Relaxed structures: HfPd14Ag

One point defect at a time was put into HfPd14Ag: Pd vacancy (site 1 of 5); Pd vacancy (site 2 of 5); Pd vacancy (site 3 of 5). The perfect cell has 32 atoms. Its lattice was held, and the atoms relaxed.

HfPd14Ag (P4/mmm), relaxed in r2SCAN:
{"group": "P4/mmm", "cell": {"a": 5.584, "c": 7.843}, "sites": [["Ag", "1c", 0.5, 0.5, 0], ["Hf", "1a", 0, 0, 0], ["Pd", "1b", 0, 0, 0.5], ["Pd", "1d", 0.5, 0.5, 0.5], ["Pd", "2e", 0, 0.5, 0.5], ["Pd", "2f", 0, 0.5, 0], ["Pd", "8r", 0.2476, 0.2476, 0.2499]]}

HfPd14Ag (P4/mmm), relaxed in PBEsol:
{"group": "P4/mmm", "cell": {"a": 5.531, "c": 7.802}, "sites": [["Ag", "1c", 0.5, 0.5, 0], ["Hf", "1a", 0, 0, 0], ["Pd", "1b", 0, 0, 0.5], ["Pd", "1d", 0.5, 0.5, 0.5], ["Pd", "2e", 0, 0.5, 0.5], ["Pd", "2f", 0, 0.5, 0], ["Pd", "8r", 0.2482, 0.2482, 0.2508]]}

HfPd14Ag (P4/mmm), relaxed in r2SCAN+SOC:
{"group": "P4/mmm", "cell": {"a": 5.586, "c": 7.835}, "sites": [["Ag", "1c", 0.5, 0.5, 0], ["Hf", "1a", 0, 0, 0], ["Pd", "1b", 0, 0, 0.5], ["Pd", "1d", 0.5, 0.5, 0.5], ["Pd", "2e", 0, 0.5, 0.5], ["Pd", "2f", 0, 0.5, 0], ["Pd", "8r", 0.2476, 0.2476, 0.2499]]}

A neutral Pd vacancy (site 1 of 5) in HfPd14Ag (P4/mmm), 32-atom cell, relaxed in r2SCAN:
{"group": "I4/mmm", "cell": {"a": 7.898, "c": 15.685}, "sites": [["Ag", "4d", 0, 0.5, 0.25], ["Hf", "4e", 0, 0, 0.2512], ["Pd", "2b", 0, 0, 0.5], ["Pd", "4c", 0, 0.5, 0], ["Pd", "8f", 0.25, 0.25, 0.25], ["Pd", "8h", 0.2476, 0.2476, 0], ["Pd", "16n", 0, 0.2438, 0.1229], ["Pd", "16n", 0, 0.2487, 0.3757]]}

A neutral Pd vacancy (site 1 of 5) in HfPd14Ag (P4/mmm), 32-atom cell, relaxed in PBEsol:
{"group": "I4/mmm", "cell": {"a": 7.822, "c": 15.605}, "sites": [["Ag", "4d", 0, 0.5, 0.25], ["Hf", "4e", 0, 0, 0.2511], ["Pd", "2b", 0, 0, 0.5], ["Pd", "4c", 0, 0.5, 0], ["Pd", "8f", 0.25, 0.25, 0.25], ["Pd", "8h", 0.2475, 0.2475, 0], ["Pd", "16n", 0, 0.2446, 0.1226], ["Pd", "16n", 0, 0.2494, 0.3761]]}

A neutral Pd vacancy (site 1 of 5) in HfPd14Ag (P4/mmm), 32-atom cell, relaxed in r2SCAN+SOC:
{"group": "I4/mmm", "cell": {"a": 7.9, "c": 15.669}, "sites": [["Ag", "4d", 0, 0.5, 0.25], ["Hf", "4e", 0, 0, 0.2512], ["Pd", "2b", 0, 0, 0.5], ["Pd", "4c", 0, 0.5, 0], ["Pd", "8f", 0.25, 0.25, 0.25], ["Pd", "8h", 0.2478, 0.2478, 0], ["Pd", "16n", 0, 0.2438, 0.1229], ["Pd", "16n", 0, 0.2487, 0.3757]]}

A neutral Pd vacancy (site 2 of 5) in HfPd14Ag (P4/mmm), 32-atom cell, relaxed in r2SCAN:
{"group": "I4/mmm", "cell": {"a": 7.898, "c": 15.685}, "sites": [["Ag", "4e", 0, 0, 0.2506], ["Hf", "4d", 0, 0.5, 0.25], ["Pd", "2a", 0, 0, 0], ["Pd", "4c", 0, 0.5, 0], ["Pd", "8f", 0.25, 0.25, 0.25], ["Pd", "8h", 0.2492, 0.2492, 0], ["Pd", "16n", 0, 0.2496, 0.3773], ["Pd", "16n", 0, 0.2534, 0.1252]]}

A neutral Pd vacancy (site 2 of 5) in HfPd14Ag (P4/mmm), 32-atom cell, relaxed in PBEsol:
{"group": "I4/mmm", "cell": {"a": 7.822, "c": 15.605}, "sites": [["Ag", "4e", 0, 0, 0.2507], ["Hf", "4d", 0, 0.5, 0.25], ["Pd", "2a", 0, 0, 0], ["Pd", "4c", 0, 0.5, 0], ["Pd", "8f", 0.25, 0.25, 0.25], ["Pd", "8h", 0.2493, 0.2493, 0], ["Pd", "16n", 0, 0.2491, 0.3777], ["Pd", "16n", 0, 0.2525, 0.1247]]}

A neutral Pd vacancy (site 2 of 5) in HfPd14Ag (P4/mmm), 32-atom cell, relaxed in r2SCAN+SOC:
{"group": "I4/mmm", "cell": {"a": 7.9, "c": 15.669}, "sites": [["Ag", "4e", 0, 0, 0.2506], ["Hf", "4d", 0, 0.5, 0.25], ["Pd", "2a", 0, 0, 0], ["Pd", "4c", 0, 0.5, 0], ["Pd", "8f", 0.25, 0.25, 0.25], ["Pd", "8h", 0.2491, 0.2491, 0], ["Pd", "16n", 0, 0.2496, 0.3772], ["Pd", "16n", 0, 0.2533, 0.1252]]}

A neutral Pd vacancy (site 3 of 5) in HfPd14Ag (P4/mmm), 32-atom cell, relaxed in r2SCAN:
{"group": "Fmmm", "cell": {"a": 11.169, "b": 11.169, "c": 15.685}, "sites": [["Ag", "8c", 0, 0.25, 0.25], ["Hf", "8d", 0.25, 0, 0.25], ["Pd", "4b", 0, 0, 0.5], ["Pd", "8e", 0.25, 0.25, 0], ["Pd", "8f", 0.25, 0.25, 0.25], ["Pd", "8g", 0.2477, 0, 0], ["Pd", "8h", 0, 0.2497, 0.5], ["Pd", "8i", 0, 0, 0.2498], ["Pd", "32p", 0.124, 0.1223, 0.1231], ["Pd", "32p", 0.1272, 0.124, 0.3752]]}

A neutral Pd vacancy (site 3 of 5) in HfPd14Ag (P4/mmm), 32-atom cell, relaxed in PBEsol:
{"group": "Fmmm", "cell": {"a": 11.062, "b": 11.062, "c": 15.605}, "sites": [["Ag", "8c", 0, 0.25, 0.25], ["Hf", "8d", 0.25, 0, 0.25], ["Pd", "4b", 0, 0, 0.5], ["Pd", "8e", 0.25, 0.25, 0], ["Pd", "8f", 0.25, 0.25, 0.25], ["Pd", "8g", 0.2477, 0, 0], ["Pd", "8h", 0, 0.25, 0], ["Pd", "8i", 0, 0, 0.2497], ["Pd", "32p", 0.1238, 0.1226, 0.1226], ["Pd", "32p", 0.1268, 0.1243, 0.3757]]}

A neutral Pd vacancy (site 3 of 5) in HfPd14Ag (P4/mmm), 32-atom cell, relaxed in r2SCAN+SOC:
{"group": "Fmmm", "cell": {"a": 11.173, "b": 11.173, "c": 15.669}, "sites": [["Ag", "8c", 0, 0.25, 0.25], ["Hf", "8d", 0.25, 0, 0.25], ["Pd", "4b", 0, 0, 0.5], ["Pd", "8e", 0.25, 0.25, 0], ["Pd", "8f", 0.25, 0.25, 0.25], ["Pd", "8g", 0.2478, 0, 0], ["Pd", "8h", 0, 0.2495, 0.5], ["Pd", "8i", 0, 0, 0.2499], ["Pd", "32p", 0.124, 0.1222, 0.1231], ["Pd", "32p", 0.1273, 0.124, 0.3752]]}
